Relaxed structures: MgCdZn2Te4

One point defect at a time was put into MgCdZn2Te4: Mg vacancy; Cd-on-Zn antisite (site 1 of 2); Te vacancy (next to 3 Mg and 1 Zn). The perfect cell has 32 atoms. Its lattice was held, and the atoms relaxed.

A neutral Mg vacancy in MgCdZn2Te4 (R3m), 32-atom cell, spin-polarized, relaxed in r2SCAN:
{"group": "R3m", "cell": {"a": 8.908, "c": 43.993}, "sites": [["Cd", "3a", 0, 0, 0.1269], ["Cd", "9b", 0.1667, 0.3335, 0.4596], ["Mg", "9b", 0.169, 0.338, 0.9571], ["Te", "3a", 0, 0, 0.1913], ["Te", "3a", 0, 0, 0.434], ["Te", "3a", 0, 0, 0.6868], ["Te", "3a", 0, 0, 0.9357], ["Te", "9b", 0.0006, 0.5003, 0.6884], ["Te", "9b", 0.0007, 0.5004, 0.1902], ["Te", "9b", 0.1668, 0.3337, 0.7673], ["Te", "9b", 0.1766, 0.3533, 0.2703], ["Zn", "3a", 0, 0, 0.3733], ["Zn", "3a", 0, 0, 0.8757], ["Zn", "9b", 0.0061, 0.5031, 0.373], ["Zn", "9b", 0.1673, 0.3347, 0.211]]}

A neutral Mg vacancy in MgCdZn2Te4 (R3m), 32-atom cell, spin-polarized, relaxed in PBEsol (doubtful):
{"group": "R3m", "cell": {"a": 8.833, "c": 43.701}, "sites": [["Cd", "3a", 0, 0, 0.8725], ["Cd", "9b", 0.0004, 0.5002, 0.8738], ["Mg", "9b", 0.0091, 0.5046, 0.3763], ["Te", "3a", 0, 0, 0.0645], ["Te", "3a", 0, 0, 0.3158], ["Te", "3a", 0, 0, 0.5661], ["Te", "3a", 0, 0, 0.8082], ["Te", "9b", 0.0012, 0.5006, 0.566], ["Te", "9b", 0.0338, 0.5169, 0.0627], ["Te", "9b", 0.1671, 0.3343, 0.1433], ["Te", "9b", 0.1673, 0.3346, 0.6448], ["Zn", "3a", 0, 0, 0.1245], ["Zn", "3a", 0, 0, 0.6269], ["Zn", "9b", 0.0018, 0.5009, 0.1219], ["Zn", "9b", 0.1728, 0.3455, 0.9603]]}

A neutral Cd-on-Zn antisite (site 1 of 2) in MgCdZn2Te4 (R3m), 32-atom cell, relaxed in r2SCAN:
{"group": "R3m", "cell": {"a": 8.908, "c": 43.993}, "sites": [["Cd", "3a", 0, 0, 0.6258], ["Cd", "3a", 0, 0, 0.8746], ["Cd", "9b", 0.169, 0.3379, 0.9599], ["Mg", "3a", 0, 0, 0.1252], ["Mg", "9b", 0.0013, 0.5007, 0.1245], ["Te", "3a", 0, 0, 0.1889], ["Te", "3a", 0, 0, 0.4352], ["Te", "3a", 0, 0, 0.69], ["Te", "3a", 0, 0, 0.9381], ["Te", "9b", 0.0138, 0.5069, 0.1877], ["Te", "9b", 0.1667, 0.3333, 0.2677], ["Te", "9b", 0.1668, 0.3336, 0.769], ["Te", "9b", 0.1671, 0.3342, 0.0238], ["Zn", "3a", 0, 0, 0.3754], ["Zn", "9b", 0.0001, 0.5001, 0.3754], ["Zn", "9b", 0.0005, 0.5002, 0.8743]]}

A neutral Cd-on-Zn antisite (site 1 of 2) in MgCdZn2Te4 (R3m), 32-atom cell, relaxed in PBEsol:
{"group": "R3m", "cell": {"a": 8.833, "c": 43.701}, "sites": [["Cd", "3a", 0, 0, 0.6254], ["Cd", "3a", 0, 0, 0.8741], ["Cd", "9b", 0.0043, 0.5021, 0.8735], ["Mg", "3a", 0, 0, 0.3746], ["Mg", "9b", 0.1672, 0.3345, 0.7087], ["Te", "3a", 0, 0, 0.0652], ["Te", "3a", 0, 0, 0.3106], ["Te", "3a", 0, 0, 0.562], ["Te", "3a", 0, 0, 0.8102], ["Te", "9b", 0.0001, 0.5, 0.5654], ["Te", "9b", 0.0004, 0.5002, 0.0648], ["Te", "9b", 0.0008, 0.5004, 0.8097], ["Te", "9b", 0.1736, 0.3472, 0.6452], ["Zn", "3a", 0, 0, 0.1249], ["Zn", "9b", 0.1667, 0.3334, 0.4583], ["Zn", "9b", 0.167, 0.334, 0.9587]]}

A neutral Te vacancy (next to 3 Mg and 1 Zn) in MgCdZn2Te4 (R3m), 32-atom cell, relaxed in r2SCAN:
{"group": "R3m", "cell": {"a": 8.908, "c": 43.993}, "sites": [["Cd", "3a", 0, 0, 0.1263], ["Cd", "9b", 0.1674, 0.3348, 0.4605], ["Mg", "3a", 0, 0, 0.6253], ["Mg", "9b", 0.0156, 0.5078, 0.6216], ["Te", "3a", 0, 0, 0.1903], ["Te", "3a", 0, 0, 0.4338], ["Te", "3a", 0, 0, 0.6888], ["Te", "9b", 0.005, 0.5025, 0.6862], ["Te", "9b", 0.1667, 0.3334, 0.7676], ["Te", "9b", 0.1672, 0.3344, 0.2683], ["Te", "9b", 0.1729, 0.3457, 0.5255], ["Zn", "3a", 0, 0, 0.3724], ["Zn", "3a", 0, 0, 0.8956], ["Zn", "9b", 0.1671, 0.3342, 0.7075], ["Zn", "9b", 0.1708, 0.3415, 0.207]]}

A neutral Te vacancy (next to 3 Mg and 1 Zn) in MgCdZn2Te4 (R3m), 32-atom cell, relaxed in PBEsol:
{"group": "R3m", "cell": {"a": 8.833, "c": 43.701}, "sites": [["Cd", "3a", 0, 0, 0.3734], ["Cd", "9b", 0.0014, 0.5007, 0.373], ["Mg", "3a", 0, 0, 0.8748], ["Mg", "9b", 0.1845, 0.369, 0.2124], ["Te", "3a", 0, 0, 0.0662], ["Te", "3a", 0, 0, 0.3094], ["Te", "3a", 0, 0, 0.8107], ["Te", "9b", 0.0005, 0.5002, 0.0654], ["Te", "9b", 0.0097, 0.5049, 0.3078], ["Te", "9b", 0.1683, 0.3367, 0.8975], ["Te", "9b", 0.1694, 0.3387, 0.147], ["Zn", "3a", 0, 0, 0.1281], ["Zn", "3a", 0, 0, 0.6111], ["Zn", "9b", 0.0017, 0.5009, 0.1258], ["Zn", "9b", 0.0045, 0.5023, 0.6248]]}
